Relaxed structures: HfZrTi2N4

Hydrostatic pressure was applied to HfZrTi2N4. The atoms and the lattice relaxed at each pressure.

HfZrTi2N4 (R3m), at 3 GPa, relaxed in r2SCAN (VASP):
{"group": "R3m", "cell": {"a": 3.106, "c": 30.367}, "sites": [["Hf", "3a", 0, 0, 0.7529], ["N", "3a", 0, 0, 0.1287], ["N", "3a", 0, 0, 0.3774], ["N", "3a", 0, 0, 0.6191], ["N", "3a", 0, 0, 0.8746], ["Ti", "3a", 0, 0, 0.247], ["Ti", "3a", 0, 0, 0.5029], ["Zr", "3a", 0, 0, 0.9975]]}

HfZrTi2N4 (R3m), at 3 GPa, relaxed in PBEsol (VASP):
{"group": "R3m", "cell": {"a": 3.085, "c": 30.148}, "sites": [["Hf", "3a", 0, 0, 0.247], ["N", "3a", 0, 0, 0.1253], ["N", "3a", 0, 0, 0.3811], ["N", "3a", 0, 0, 0.6231], ["N", "3a", 0, 0, 0.8707], ["Ti", "3a", 0, 0, 0.4971], ["Ti", "3a", 0, 0, 0.7531], ["Zr", "3a", 0, 0, 0.0026]]}

HfZrTi2N4 (R3m), at 6 GPa, relaxed in r2SCAN (VASP):
{"group": "R3m", "cell": {"a": 3.096, "c": 30.268}, "sites": [["Hf", "3a", 0, 0, 0.753], ["N", "3a", 0, 0, 0.1288], ["N", "3a", 0, 0, 0.3774], ["N", "3a", 0, 0, 0.619], ["N", "3a", 0, 0, 0.8746], ["Ti", "3a", 0, 0, 0.247], ["Ti", "3a", 0, 0, 0.5029], ["Zr", "3a", 0, 0, 0.9974]]}

HfZrTi2N4 (R3m), at 6 GPa, relaxed in PBEsol (VASP):
{"group": "R3m", "cell": {"a": 3.075, "c": 30.051}, "sites": [["Hf", "3a", 0, 0, 0.753], ["N", "3a", 0, 0, 0.1294], ["N", "3a", 0, 0, 0.3769], ["N", "3a", 0, 0, 0.6189], ["N", "3a", 0, 0, 0.8747], ["Ti", "3a", 0, 0, 0.2469], ["Ti", "3a", 0, 0, 0.5029], ["Zr", "3a", 0, 0, 0.9973]]}

HfZrTi2N4 (R3m), at 9 GPa, relaxed in r2SCAN (VASP):
{"group": "R3m", "cell": {"a": 3.085, "c": 30.173}, "sites": [["Hf", "3a", 0, 0, 0.753], ["N", "3a", 0, 0, 0.1289], ["N", "3a", 0, 0, 0.3773], ["N", "3a", 0, 0, 0.6189], ["N", "3a", 0, 0, 0.8746], ["Ti", "3a", 0, 0, 0.247], ["Ti", "3a", 0, 0, 0.5028], ["Zr", "3a", 0, 0, 0.9974]]}

HfZrTi2N4 (R3m), at 9 GPa, relaxed in PBEsol (VASP):
{"group": "R3m", "cell": {"a": 3.065, "c": 29.958}, "sites": [["Hf", "3a", 0, 0, 0.2469], ["N", "3a", 0, 0, 0.1253], ["N", "3a", 0, 0, 0.3812], ["N", "3a", 0, 0, 0.6231], ["N", "3a", 0, 0, 0.8705], ["Ti", "3a", 0, 0, 0.4971], ["Ti", "3a", 0, 0, 0.7531], ["Zr", "3a", 0, 0, 0.0027]]}
